Co3BSbO7 (Cm)

The starting structure is that of Zn3BPO7 (Cm), with Zn replaced by Co, and P replaced by Sb.

Method
VASP relaxed the atoms and the lattice in PBE+U, with PBE PAW potentials (B, O, Co, Sb), a 520 eV cutoff, Gaussian smearing of 0.05 eV, U = 3.32 eV on Co d and 3×3×6 k-points along the computed cell's own vectors. r2SCAN was run once at that geometry, with no U, from the same starting spins. The spins are collinear and spin–orbit coupling is left out, so no moment has an orbital part. An atom's moment is the part within a sphere round it, so the atoms' moments needn't add up to the cell's. In a test, such moments on V to Ni lay typically 0.2 to 0.4 μB from measured ordered moments. In a test, a search of spin orders like the one below ended with antiparallel spins for three in four known antiferromagnets, and with parallel ones for seven in eight ferromagnets.

Computing times, on virtual CPUs of a shared Intel Xeon server
Method | k-points | Work | Runs | Total CPU time
PBE+U (VASP) | 3×3×6 | 1 cell of 24 atoms, relaxed | 21 | 64 h
r2SCAN (VASP) | 3×3×6 | 1 cell of 24 atoms, fixed geometry | 1 | 5.8 h
A total includes any relaxation, mostly from another method's geometry, and further runs for band edges, spin states, other properties or references, whose cells and meshes can differ.

The PBE+U formation energy is against the pure elements, each relaxed by the same method but with no U on Co. It includes the fitted corrections of Wang et al. (2021) that the Materials Project uses: −0.687 eV for each O and −1.638 eV for each Co. In a test on known compounds, such values lay typically 0.05 eV per atom from measured enthalpies, and over 0.18 in one case of ten. It doesn't show whether the crystal is stable against other compounds.

Results
Net spin moment of the 24-atom cell: PBE+U gives 0.00 μB, r2SCAN gives 0.00 μB
Formation energy: PBE+U gives −1.723 eV/atom
Volume: PBE+U gives 12.13 Å³ per atom

In PBE+U the state given has antiparallel spins that cancel, and a gap at the computed k-points. Its spins started with sizes of 4 μB on Co. The crystal was first relaxed from a start with parallel spins, and two other patterns of signs were then tried at that geometry. The lower lay 8 meV per atom of Co below the first state, so it was relaxed in its turn and is the one given. The first had parallel spins, with a net moment of 18.00 μB for this cell. So small a difference leaves the true order open. The relaxation kept the symmetry of the atoms and their starting spins. Any distortions of under 0.02 Å were then averaged out.

Structure
The crystal is monoclinic (Cm). Its 24-atom cell in fractional coordinates:
a, b, c = 8.603, 8.603, 5.04 Å; α, β, γ = 109.7°, 109.7°, 107.87°
B 0.5303 0.9158 0.0657
B 0.9158 0.5303 0.0657
O 0.6873 0.0581 0.1178
O 0.1757 0.4385 0.7614
O 0.3847 0.7897 0.7408
O 0.9069 0.1362 0.8299
O 0.7897 0.3847 0.7408
O 0.9012 0.5066 0.3168
O 0.4385 0.1757 0.7614
O 0.0886 0.0886 0.3977
O 0.7314 0.7314 0.7525
O 0.5578 0.5578 0.1075
O 0.0581 0.6873 0.1178
O 0.1362 0.9069 0.8299
O 0.4031 0.4031 0.3796
O 0.5066 0.9012 0.3168
Co 0.6584 0.1437 0.772
Co 0.1437 0.6584 0.772
Co 0.237 0.9203 0.5407
Co 0.6754 0.4705 0.4074
Co 0.4705 0.6754 0.4074
Co 0.9203 0.237 0.5407
Sb 0.9534 0.9534 0.9247
Sb 0.3522 0.3522 0.691

Spin moments in μB, in the same order of atoms:
PBE+U: 0.01 −0.01 0.00 −0.06 0.02 −0.03 −0.02 −0.06 0.06 0.00 0.00 0.00 0.00 0.03 0.00 0.06 2.71 −2.71 2.70 −2.72 2.72 −2.70 0.00 0.00
r2SCAN: 0.01 −0.01 −0.01 −0.09 0.03 −0.04 −0.03 −0.08 0.10 0.00 0.00 0.00 0.00 0.05 0.00 0.09 2.67 −2.66 2.65 −2.68 2.68 −2.65 0.00 0.00